RhNiCuSi (F-43m)

RhNiCuSi was derived from RhNiCuGa (F-43m) by replacing Ga by Si.

How was it computed?
r2SCAN: meta-GGA DFT (our DFT code), gave the structure
HSE06: hybrid DFT (our DFT code), relaxed for itself
PBEsol: plane-wave DFT (our DFT code), relaxed for itself

Computing times, on virtual CPUs of a shared Intel Xeon server
Method | k-points | One run
r2SCAN (our DFT code) | 11×11×11 | 48 s on 1 CPU
r2SCAN (GPAW) | 11×11×11 | not given
PBEsol (our DFT code) | 11×11×11 | 37 s on 1 CPU
r2SCAN (our DFT code, second run) | 11×11×11 | 24 s on 1 CPU
HSE06 (our DFT code) | 9×9×9 | 48 s on 4 CPUs
RPA@r2SCAN (VASP) | n/a | not given
One run is the wall time to compute the 4-atom cell from scratch, at fixed geometry with those k-points, plus any analysis of its bands, orbitals and charges, which differs between methods. The RPA's time for a cell covers about twenty starts of its program, on the primitive cell and several k-meshes, which count as one run.

A machine-learned potential finds that this structure, once disturbed, distorts and gains at least 16 meV per atom. The properties listed below are for a state with no moment on Ni. The Fermi velocity is from interpolated bands, which at times puts it 10 to 20% too low. HSE06 tends to make a metal's bands too wide and its moments too large, so a GGA is often nearer to measurement. The density of states is a broadened average over interpolated bands, and can be 20% or more from the value at the Fermi level itself. A review of the runs doubts the density of states and mean Fermi velocity from r2SCAN (our DFT code), r2SCAN (our DFT code, second run) and HSE06 (our DFT code), as a missing or small moment may come from starting with too little spin, or none.

Where are the atoms?
Cubic, F-43m (No. 216), with a = 5.719 Å
Ni 4a (0, 0, 0)
Cu 4c (1/4, 1/4, 1/4)
Si 4d (1/4, 1/4, 3/4)
Rh 4b (0, 0, 1/2)

What does the calculation predict?
Property | r2SCAN | HSE06 | PBEsol
Formation energy (eV/atom) | −0.416 | −0.494 | −0.453
Volume per atom (Å³) | 11.69 | 11.69 | 11.62
Density of states at E_F (states/eV per atom) | 0.52 | 0.39 | 0.54
Highest phonon at Γ (cm⁻¹) | n/a | 273 | 282
Mean Fermi velocity (10⁵ m/s) | 4.6 | 5.8 | 4.5

It has no band gap in r2SCAN, and the states at the Fermi level are mainly Ni d and Rh d. It has none in HSE06 either.

What is known of its stability?
At 0 K, PBEsol finds it unstable against strain, though HSE06 finds no imaginary vibration at the zone centre. The RPA's numerical error is about 5 meV per atom in a crystal with a clear gap and 15 in one without, or at times three times that, so it doesn't resolve smaller differences. Its formation energies count from magnetic elements whose own energies can be 0.1 to 0.2 eV per atom off. In RPA@r2SCAN (VASP), at the r2SCAN geometry, this crystal's formation energy from the elements is −0.375 eV/atom.